NaAuAs (P63/mmc)

This crystal was derived from NaAgAs (P63/mmc; itself made from SrPtAs by substitution) by replacing Ag by Au.

How was it computed?
Structure relaxed by r2SCAN in the program VASP. Relaxed separately: PBE (VASP) and the machine-learned potential PET-MAD-S 1.6.

Computing times, on virtual CPUs of a shared server
Method | k-points | One run
r2SCAN (VASP) | 9×9×6 | not given
r2SCAN (GPAW) | 9×9×6 | 2.3 min on 4 CPUs
PBE (VASP) | 9×9×6 | not given
SCAN (GPAW) | 9×9×6 | 3.5 min on 2 CPUs
PET-MAD-S 1.6 | n/a | under 1 s on 1 CPU
One run is the wall time to compute the 6-atom cell from scratch, at fixed geometry with those k-points, plus any analysis of its bands, orbitals and charges, which differs between methods.

The cell's proportions changed by 49% as it relaxed. A machine-learned potential finds that this structure, once disturbed, distorts and gains at least 31 meV per atom. The density of states is a broadened average over interpolated bands, and can be 20% or more from the value at the Fermi level itself.

Where are the atoms?
The crystal is hexagonal (P63/mmc). Its primitive cell in extended XYZ format, in Å:
6
Lattice="4.2742 0 0 -2.1371 3.7015 0 0 0 8.5985" pbc="T T T"
Na 0 0 4.299
Na 0 0 0
As 0 2.468 6.449
As 2.137 1.234 2.15
Au 0 2.468 2.15
Au 2.137 1.234 6.449

What does the calculation predict?
Formation energy (eV/atom): r2SCAN gives −0.364, PBE gives −0.303, PET-MAD-S 1.6 gives −0.372
Volume per atom (Å³): r2SCAN gives 22.67, PBE gives 23.64, PET-MAD-S 1.6 gives 23.63
Bulk modulus (GPa): PET-MAD-S 1.6 gives 43
Density of states at E_F (states/eV per atom): r2SCAN gives 0.56, PBE gives 0.61
Highest phonon at Γ (cm⁻¹): PET-MAD-S 1.6 gives 203

It has no band gap in r2SCAN, and the states at the Fermi level are mainly As p and Au d.

What is known of its stability?
At 0 K, local-orbital WC in the program SIESTA finds no imaginary vibration at the zone centre.